Relaxed structures: CeRhCd2In3

Biaxial strain was applied to CeRhCd2In3 in the (100) plane. Positive strain is tensile. The atoms and the rest of the lattice relaxed, so that the only stress is the imposed one.

CeRhCd2In3 (P-4m2), +1% biaxial strain in the (100) plane, spin-polarized, relaxed in PBEsol (GPAW):
{"group": "Pmm2", "cell": {"a": 4.567, "b": 4.646, "c": 7.51}, "sites": [["Cd", "1b", 0, 0.5, 0.7016], ["Cd", "1c", 0.5, 0, 0.2972], ["Ce", "1a", 0, 0, 0.9997], ["In", "1b", 0, 0.5, 0.311], ["In", "1c", 0.5, 0, 0.6903], ["In", "1d", 0.5, 0.5, 0.0002], ["Rh", "1a", 0, 0, 0.4999]]}

CeRhCd2In3 (P-4m2), +2% biaxial strain in the (100) plane, spin-polarized, relaxed in PBEsol (GPAW):
{"group": "Pmm2", "cell": {"a": 4.534, "b": 4.692, "c": 7.585}, "sites": [["Cd", "1b", 0, 0.5, 0.7005], ["Cd", "1c", 0.5, 0, 0.2972], ["Ce", "1a", 0, 0, 0.9994], ["In", "1b", 0, 0.5, 0.3122], ["In", "1c", 0.5, 0, 0.6904], ["In", "1d", 0.5, 0.5, 0.0005], ["Rh", "1a", 0, 0, 0.4998]]}

CeRhCd2In3 (P-4m2), +3% biaxial strain in the (100) plane, spin-polarized, relaxed in PBEsol (GPAW):
{"group": "Pmm2", "cell": {"a": 4.5, "b": 4.738, "c": 7.659}, "sites": [["Cd", "1b", 0, 0.5, 0.6993], ["Cd", "1c", 0.5, 0, 0.2971], ["Ce", "1a", 0, 0, 0.9991], ["In", "1b", 0, 0.5, 0.3135], ["In", "1c", 0.5, 0, 0.6905], ["In", "1d", 0.5, 0.5, 0.0008], ["Rh", "1a", 0, 0, 0.4997]]}

CeRhCd2In3 (P-4m2), +3% biaxial strain in the (100) plane, other dimensions held, spin-polarized, relaxed in PBEsol (GPAW):
{"group": "Pmm2", "cell": {"a": 4.6, "b": 4.738, "c": 7.659}, "sites": [["Cd", "1b", 0, 0.5, 0.6997], ["Cd", "1c", 0.5, 0, 0.2985], ["Ce", "1a", 0, 0, 0.9994], ["In", "1b", 0, 0.5, 0.3137], ["In", "1c", 0.5, 0, 0.6883], ["In", "1d", 0.5, 0.5, 0.0005], ["Rh", "1a", 0, 0, 0.4999]]}
